CdZn2Ga (P4/mmm)

CdZn2Ga was built from AuZn2Ga (P4/mmm) by replacing Au by Cd.

How was it computed?
The DFT code relaxed the cell in r2SCAN, with the DFT code's soft PAW datasets, plane waves to 500 eV, Gaussian smearing of 0.1 eV. A copy was also relaxed with the hybrid HSE06.

Computing times, on virtual CPUs of a shared AMD EPYC server
Method | k-points | One run
r2SCAN | 11×11×7 | 25 s on 1 CPU
r2SCAN+SOC | 11×11×7 | 43 s on 1 CPU
HSE06 | 9×9×6 | 27 s on 4 CPUs
HISS | 9×9×6 | 27 s on 4 CPUs
One run is the wall time to compute the 4-atom cell from scratch, at fixed geometry with those k-points, plus any analysis of its bands, orbitals and charges, which differs between methods.

A machine-learned potential finds that this structure, once disturbed, distorts and gains at least 13 meV per atom. The plasma energy is the unscreened one, from the bands' slopes on the Fermi surface, which was sampled on a fine grid of its own, and not on the k-mesh. It is not the plasmon's energy, which is shifted by transitions between bands. Among metals that have been measured, Drude fits to optical data mostly come within 10% of such values for simple and noble metals. They are up to about 40% lower for transition metals and their compounds, and lower still for strongly correlated ones. The mean over directions is a root mean square, and can be far from the value in any one direction: here the values in the basal plane and along c differ by a factor of up to 1.7. The product ρλ of resistivity and mean free path follows from the Fermi surface alone, which was sampled on a fine grid of its own, and not on the k-mesh. It assumes one mean free path λ for all electrons, and gives neither ρ nor λ by itself. The smaller it is, the less resistivity a thin film's or wire's surfaces add. As a guide to real films it is rough: among metals that have been measured, fits to resistivity against thickness match it for some, and are larger for most, at times tenfold. The mean over directions is a harmonic one, and can be far from the value in any one direction: here the values in the basal plane and along c differ by a factor of up to 2.7. HSE06 tends to make a metal's bands too wide and its moments too large, so a GGA is often nearer to measurement.

What does the calculation predict?
Method | Formation energy (eV/atom) | Volume per atom (Å³) | Drude plasma energy (mean over directions), in eV | Resistivity times mean free path, ρλ (mean over directions), in 10⁻¹⁶ Ω m²
r2SCAN | 0.117 | 17.73 | 8.73 | 9.75
HSE06 | 0.079 | 18.25 | n/a | n/a

It has no band gap in r2SCAN, and the states at the Fermi level are mainly Ga p and Zn p. It has none in HSE06 or HISS either.

What is known of its stability?
At 0 K, PBEsol in a DFT program finds almost no stiffness against one strain. In r2SCAN it is unstable against its elements.

Where are the atoms?
{"space_group": "P4/mmm (No. 123)", "abc_angstrom": [3.698, 3.698, 5.185], "angles": [90, 90, 90], "sites": [["Zn", "2h", 0.5, 0.5, 0.2568], ["Ga", "1b", 0, 0, 0.5], ["Cd", "1a", 0, 0, 0]]}